Computed properties of Cd3HgMgSe5 (Cm)

Cd3HgMgSe5 was built from Cd3HgZnTe5 (Cm; itself made from CdTe by substitution) by replacing Te by Se, then rearranging the Zn and Hg atoms into a pattern of space group Cm, then replacing Zn by Mg.

Our DFT code relaxed the cell in r2SCAN, with our DFT code's soft PAW datasets, plane waves to 500 eV, Gaussian smearing of 0.02 eV. That geometry also served for the hybrid HSE06@PBE (GPAW). A copy was also relaxed with PBEsol (our DFT code).

Computing times, on virtual CPUs of a shared Intel Xeon (Granite Rapids) server
Method | k-points | One run
r2SCAN (our DFT code) | 3×3×3 | 2.8 min on 6 CPUs
r2SCAN (VASP) | 3×3×3 | not given
PBEsol (our DFT code) | 3×3×3 | 5.1 min on 2 CPUs
GLLB-SC (GPAW) | 3×3×3 | not given
HSE06@PBE (GPAW) | 2×2×2 | not given
One run is the wall time to compute the 20-atom cell from scratch, at fixed geometry with those k-points, plus any analysis of its bands, orbitals and charges, which differs between methods.

Spin-orbit coupling is left out of the properties listed below, though the crystal holds Hg.

data_Cd3HgMgSe5
_symmetry_space_group_name_H-M 'Cm'
_symmetry_Int_Tables_number 8
_cell_length_a 7.475
_cell_length_b 21.604
_cell_length_c 7.476
_cell_angle_alpha 90
_cell_angle_beta 109.54
_cell_angle_gamma 90
loop_
_atom_site_label
_atom_site_fract_x
_atom_site_fract_y
_atom_site_fract_z
Mg1 0.1992 0.4011 0.0036
Hg1 0.2008 0.1006 0.5011
Cd1 0.2009 0.2009 0.0045
Cd2 0.1989 0.3015 0.5005
Cd3 0.6976 0 0.4995
Cd4 0.2025 0 0.0054
Se1 0.0747 0.2016 0.6276
Se2 0.078 0.3033 0.1242
Se3 0.0804 0.4007 0.637
Se4 0.0664 0.1004 0.1212
Se5 0.5799 0 0.1227
Se6 0.0741 0 0.6285

Property | r2SCAN | HSE06@PBE | PBEsol
Band gap (eV) | 0.95 | 1.30 | 0.44
Formation energy (eV/atom) | −0.797 | n/a | −0.620
Volume per atom (Å³) | 28.44 | n/a | 27.85
Harmonic-mean electron mass (m_e) | 0.097 | n/a | 0.051

In r2SCAN the gap is direct in this ordered cell; the valence edge is mainly Se p; the conduction edge is mainly Cd s, Se s and Hg s.

At 0 K, the machine-learned potential PET-OMat-S finds no imaginary vibration in a supercell of 80 atoms.